Relaxed structures: Ni2CuSn

Biaxial strain was applied to Ni2CuSn in the (111) plane. Positive strain is tensile. The atoms and the rest of the lattice relaxed, so that the only stress is the imposed one.

Ni2CuSn (Fm-3m), unstable to distortion according to a learned potential, relaxed in LDA (VASP):
{"group": "Fm-3m", "cell": {"a": 5.842}, "sites": [["Cu", "4a", 0, 0, 0], ["Ni", "8c", 0.25, 0.25, 0.25], ["Sn", "4b", 0, 0, 0.5]]}

Ni2CuSn (Fm-3m), unstable to distortion according to a learned potential, relaxed in SG4 (VASP):
{"group": "Fm-3m", "cell": {"a": 5.901}, "sites": [["Cu", "4a", 0, 0, 0], ["Ni", "8c", 0.25, 0.25, 0.25], ["Sn", "4b", 0, 0, 0.5]]}

Ni2CuSn (Fm-3m), unstable to distortion according to a learned potential, relaxed in r2SCAN+SOC (our DFT code):
{"group": "Fm-3m", "cell": {"a": 5.916}, "sites": [["Cu", "4a", 0, 0, 0], ["Ni", "8c", 0.25, 0.25, 0.25], ["Sn", "4b", 0, 0, 0.5]]}

Ni2CuSn (Fm-3m), unstable to distortion according to a learned potential, relaxed in HSE06 (our DFT code):
{"group": "Fm-3m", "cell": {"a": 5.925}, "sites": [["Cu", "4a", 0, 0, 0], ["Ni", "8c", 0.25, 0.25, 0.25], ["Sn", "4b", 0, 0, 0.5]]}

Ni2CuSn (Fm-3m), unstable to distortion according to a learned potential, relaxed in HSEsol (our DFT code):
{"group": "Fm-3m", "cell": {"a": 5.859}, "sites": [["Cu", "4a", 0, 0, 0], ["Ni", "8c", 0.25, 0.25, 0.25], ["Sn", "4b", 0, 0, 0.5]]}

Ni2CuSn (Fm-3m), -1% biaxial strain in the (111) plane, relaxed in r2SCAN (our DFT code):
{"group": "R-3m", "cell": {"a": 4.141, "c": 10.325}, "sites": [["Cu", "3a", 0, 0, 0], ["Ni", "6c", 0, 0, 0.2511], ["Sn", "3b", 0, 0, 0.5]]}

Ni2CuSn (Fm-3m), -1% biaxial strain in the (111) plane, relaxed in PBEsol (our DFT code):
{"group": "R-3m", "cell": {"a": 4.127, "c": 10.29}, "sites": [["Cu", "3a", 0, 0, 0], ["Ni", "6c", 0, 0, 0.2511], ["Sn", "3b", 0, 0, 0.5]]}

Ni2CuSn (Fm-3m), -1% biaxial strain in the (111) plane, relaxed in LDA (VASP):
{"group": "R-3m", "cell": {"a": 4.09, "c": 10.2}, "sites": [["Cu", "3a", 0, 0, 0], ["Ni", "6c", 0, 0, 0.2511], ["Sn", "3b", 0, 0, 0.5]]}

Ni2CuSn (Fm-3m), -1% biaxial strain in the (111) plane, relaxed in SG4 (VASP):
{"group": "R-3m", "cell": {"a": 4.131, "c": 10.297}, "sites": [["Cu", "3a", 0, 0, 0], ["Ni", "6c", 0, 0, 0.2511], ["Sn", "3b", 0, 0, 0.5]]}

Ni2CuSn (Fm-3m), -1% biaxial strain in the (111) plane, relaxed in r2SCAN+SOC (our DFT code):
{"group": "R-3m", "cell": {"a": 4.141, "c": 10.324}, "sites": [["Cu", "3a", 0, 0, 0], ["Ni", "6c", 0, 0, 0.2511], ["Sn", "3b", 0, 0, 0.5]]}

Ni2CuSn (Fm-3m), -1% biaxial strain in the (111) plane, relaxed in HSE06 (our DFT code):
{"group": "R-3m", "cell": {"a": 4.148, "c": 10.336}, "sites": [["Cu", "3a", 0, 0, 0], ["Ni", "6c", 0, 0, 0.2507], ["Sn", "3b", 0, 0, 0.5]]}

Ni2CuSn (Fm-3m), -1% biaxial strain in the (111) plane, relaxed in HSEsol (our DFT code):
{"group": "R-3m", "cell": {"a": 4.102, "c": 10.222}, "sites": [["Cu", "3a", 0, 0, 0], ["Ni", "6c", 0, 0, 0.2508], ["Sn", "3b", 0, 0, 0.5]]}

Ni2CuSn (Fm-3m), -2% biaxial strain in the (111) plane, relaxed in r2SCAN (our DFT code):
{"group": "R-3m", "cell": {"a": 4.1, "c": 10.414}, "sites": [["Cu", "3a", 0, 0, 0], ["Ni", "6c", 0, 0, 0.2524], ["Sn", "3b", 0, 0, 0.5]]}

Ni2CuSn (Fm-3m), -2% biaxial strain in the (111) plane, relaxed in PBEsol (our DFT code):
{"group": "R-3m", "cell": {"a": 4.086, "c": 10.381}, "sites": [["Cu", "3a", 0, 0, 0], ["Ni", "6c", 0, 0, 0.2525], ["Sn", "3b", 0, 0, 0.5]]}

Ni2CuSn (Fm-3m), -2% biaxial strain in the (111) plane, relaxed in LDA (VASP):
{"group": "R-3m", "cell": {"a": 4.049, "c": 10.296}, "sites": [["Cu", "3a", 0, 0, 0], ["Ni", "6c", 0, 0, 0.2525], ["Sn", "3b", 0, 0, 0.5]]}

Ni2CuSn (Fm-3m), -2% biaxial strain in the (111) plane, relaxed in SG4 (VASP):
{"group": "R-3m", "cell": {"a": 4.09, "c": 10.384}, "sites": [["Cu", "3a", 0, 0, 0], ["Ni", "6c", 0, 0, 0.2523], ["Sn", "3b", 0, 0, 0.5]]}

Ni2CuSn (Fm-3m), -2% biaxial strain in the (111) plane, relaxed in r2SCAN+SOC (our DFT code):
{"group": "R-3m", "cell": {"a": 4.1, "c": 10.414}, "sites": [["Cu", "3a", 0, 0, 0], ["Ni", "6c", 0, 0, 0.2524], ["Sn", "3b", 0, 0, 0.5]]}

Ni2CuSn (Fm-3m), -2% biaxial strain in the (111) plane, relaxed in HSE06 (our DFT code):
{"group": "R-3m", "cell": {"a": 4.106, "c": 10.422}, "sites": [["Cu", "3a", 0, 0, 0], ["Ni", "6c", 0, 0, 0.2516], ["Sn", "3b", 0, 0, 0.5]]}

Ni2CuSn (Fm-3m), -2% biaxial strain in the (111) plane, relaxed in HSEsol (our DFT code):
{"group": "R-3m", "cell": {"a": 4.06, "c": 10.309}, "sites": [["Cu", "3a", 0, 0, 0], ["Ni", "6c", 0, 0, 0.2517], ["Sn", "3b", 0, 0, 0.5]]}

Ni2CuSn (Fm-3m), -3% biaxial strain in the (111) plane, relaxed in r2SCAN (our DFT code):
{"group": "R-3m", "cell": {"a": 4.058, "c": 10.522}, "sites": [["Cu", "3a", 0, 0, 0], ["Ni", "6c", 0, 0, 0.254], ["Sn", "3b", 0, 0, 0.5]]}

Ni2CuSn (Fm-3m), -3% biaxial strain in the (111) plane, relaxed in PBEsol (our DFT code):
{"group": "R-3m", "cell": {"a": 4.044, "c": 10.491}, "sites": [["Cu", "3a", 0, 0, 0], ["Ni", "6c", 0, 0, 0.2541], ["Sn", "3b", 0, 0, 0.5]]}

Ni2CuSn (Fm-3m), -3% biaxial strain in the (111) plane, relaxed in LDA (VASP):
{"group": "R-3m", "cell": {"a": 4.007, "c": 10.412}, "sites": [["Cu", "3a", 0, 0, 0], ["Ni", "6c", 0, 0, 0.2542], ["Sn", "3b", 0, 0, 0.5]]}

Ni2CuSn (Fm-3m), -3% biaxial strain in the (111) plane, relaxed in SG4 (VASP):
{"group": "R-3m", "cell": {"a": 4.048, "c": 10.489}, "sites": [["Cu", "3a", 0, 0, 0], ["Ni", "6c", 0, 0, 0.2539], ["Sn", "3b", 0, 0, 0.5]]}

Ni2CuSn (Fm-3m), -3% biaxial strain in the (111) plane, relaxed in r2SCAN+SOC (our DFT code):
{"group": "R-3m", "cell": {"a": 4.058, "c": 10.522}, "sites": [["Cu", "3a", 0, 0, 0], ["Ni", "6c", 0, 0, 0.254], ["Sn", "3b", 0, 0, 0.5]]}

Ni2CuSn (Fm-3m), -3% biaxial strain in the (111) plane, relaxed in HSE06 (our DFT code):
{"group": "R-3m", "cell": {"a": 4.064, "c": 10.521}, "sites": [["Cu", "3a", 0, 0, 0], ["Ni", "6c", 0, 0, 0.2527], ["Sn", "3b", 0, 0, 0.5]]}

Ni2CuSn (Fm-3m), -3% biaxial strain in the (111) plane, relaxed in HSEsol (our DFT code):
{"group": "R-3m", "cell": {"a": 4.019, "c": 10.409}, "sites": [["Cu", "3a", 0, 0, 0], ["Ni", "6c", 0, 0, 0.2529], ["Sn", "3b", 0, 0, 0.5]]}

Ni2CuSn (Fm-3m), -3% biaxial strain in the (111) plane, other dimensions held, relaxed in r2SCAN (our DFT code):
{"group": "R-3m", "cell": {"a": 4.058, "c": 10.247}, "sites": [["Cu", "3a", 0, 0, 0], ["Ni", "6c", 0, 0, 0.2519], ["Sn", "3b", 0, 0, 0.5]]}

Ni2CuSn (Fm-3m), -3% biaxial strain in the (111) plane, other dimensions held, relaxed in PBEsol (our DFT code):
{"group": "R-3m", "cell": {"a": 4.044, "c": 10.212}, "sites": [["Cu", "3a", 0, 0, 0], ["Ni", "6c", 0, 0, 0.2519], ["Sn", "3b", 0, 0, 0.5]]}

Ni2CuSn (Fm-3m), -3% biaxial strain in the (111) plane, other dimensions held, relaxed in LDA (VASP):
{"group": "R-3m", "cell": {"a": 4.007, "c": 10.12}, "sites": [["Cu", "3a", 0, 0, 0], ["Ni", "6c", 0, 0, 0.2519], ["Sn", "3b", 0, 0, 0.5]]}

Ni2CuSn (Fm-3m), -3% biaxial strain in the (111) plane, other dimensions held, relaxed in SG4 (VASP):
{"group": "R-3m", "cell": {"a": 4.048, "c": 10.222}, "sites": [["Cu", "3a", 0, 0, 0], ["Ni", "6c", 0, 0, 0.2519], ["Sn", "3b", 0, 0, 0.5]]}

Ni2CuSn (Fm-3m), -3% biaxial strain in the (111) plane, other dimensions held, relaxed in r2SCAN+SOC (our DFT code):
{"group": "R-3m", "cell": {"a": 4.058, "c": 10.247}, "sites": [["Cu", "3a", 0, 0, 0], ["Ni", "6c", 0, 0, 0.2519], ["Sn", "3b", 0, 0, 0.5]]}

Ni2CuSn (Fm-3m), -3% biaxial strain in the (111) plane, other dimensions held, relaxed in HSE06 (our DFT code):
{"group": "R-3m", "cell": {"a": 4.064, "c": 10.263}, "sites": [["Cu", "3a", 0, 0, 0], ["Ni", "6c", 0, 0, 0.2514], ["Sn", "3b", 0, 0, 0.5]]}

Ni2CuSn (Fm-3m), -3% biaxial strain in the (111) plane, other dimensions held, relaxed in HSEsol (our DFT code):
{"group": "R-3m", "cell": {"a": 4.019, "c": 10.149}, "sites": [["Cu", "3a", 0, 0, 0], ["Ni", "6c", 0, 0, 0.2515], ["Sn", "3b", 0, 0, 0.5]]}
